Relaxed structures: MgTiO3

In MgTiO3, every Mg atom was replaced by Sr or Ba. Each began in the structure of MgTiO3, and the atoms and the lattice relaxed within its symmetry.

MgTiO3 (R-3), relaxed in B1WC (VASP):
{"group": "R-3", "cell": {"a": 5.024, "c": 13.777}, "sites": [["Mg", "6c", 0, 0, 0.1448], ["O", "18f", 0.0184, 0.6455, 0.9202], ["Ti", "6c", 0, 0, 0.3552]]}

SrTiO3 (R-3), relaxed in SOGGA (VASP):
{"group": "R-3", "cell": {"a": 5.352, "c": 15.689}, "sites": [["O", "18f", 0.0083, 0.5845, 0.9268], ["Sr", "6c", 0, 0, 0.1301], ["Ti", "6c", 0, 0, 0.3462]]}

SrTiO3 (R-3), relaxed in r2SCAN+SOC (our DFT code):
{"group": "R-3", "cell": {"a": 5.378, "c": 15.838}, "sites": [["O", "18f", 0.007, 0.5871, 0.9276], ["Sr", "6c", 0, 0, 0.131], ["Ti", "6c", 0, 0, 0.3468]]}

SrTiO3 (R-3), relaxed in vdW-DF-cx (SIESTA):
{"group": "R-3", "cell": {"a": 5.388, "c": 15.756}, "sites": [["O", "18f", 0.0083, 0.4242, 0.9267], ["Sr", "6c", 0, 0, 0.1294], ["Ti", "6c", 0, 0, 0.3465]]}

BaTiO3 (R-3), relaxed in r2SCAN (our DFT code):
{"group": "R-3", "cell": {"a": 5.435, "c": 16.873}, "sites": [["Ba", "6c", 0, 0, 0.1247], ["O", "18f", 0.0047, 0.5581, 0.9304], ["Ti", "6c", 0, 0, 0.3427]]}

BaTiO3 (R-3), relaxed in SOGGA (VASP):
{"group": "R-3", "cell": {"a": 5.392, "c": 16.594}, "sites": [["Ba", "6c", 0, 0, 0.1246], ["O", "18f", 0.006, 0.4505, 0.9289], ["Ti", "6c", 0, 0, 0.3421]]}

BaTiO3 (R-3), relaxed in r2SCAN+SOC (our DFT code):
{"group": "R-3", "cell": {"a": 5.435, "c": 16.872}, "sites": [["Ba", "6c", 0, 0, 0.1247], ["O", "18f", 0.0047, 0.5581, 0.9303], ["Ti", "6c", 0, 0, 0.3427]]}

BaTiO3 (R-3), relaxed in B1WC (VASP):
{"group": "R-3", "cell": {"a": 5.379, "c": 16.659}, "sites": [["Ba", "6c", 0, 0, 0.1251], ["O", "18f", 0.0056, 0.5577, 0.9299], ["Ti", "6c", 0, 0, 0.3417]]}

BaTiO3 (R-3), relaxed in vdW-DF-cx (SIESTA):
{"group": "R-3", "cell": {"a": 5.439, "c": 16.706}, "sites": [["Ba", "6c", 0, 0, 0.1234], ["O", "18f", 0.0059, 0.5517, 0.9288], ["Ti", "6c", 0, 0, 0.3428]]}
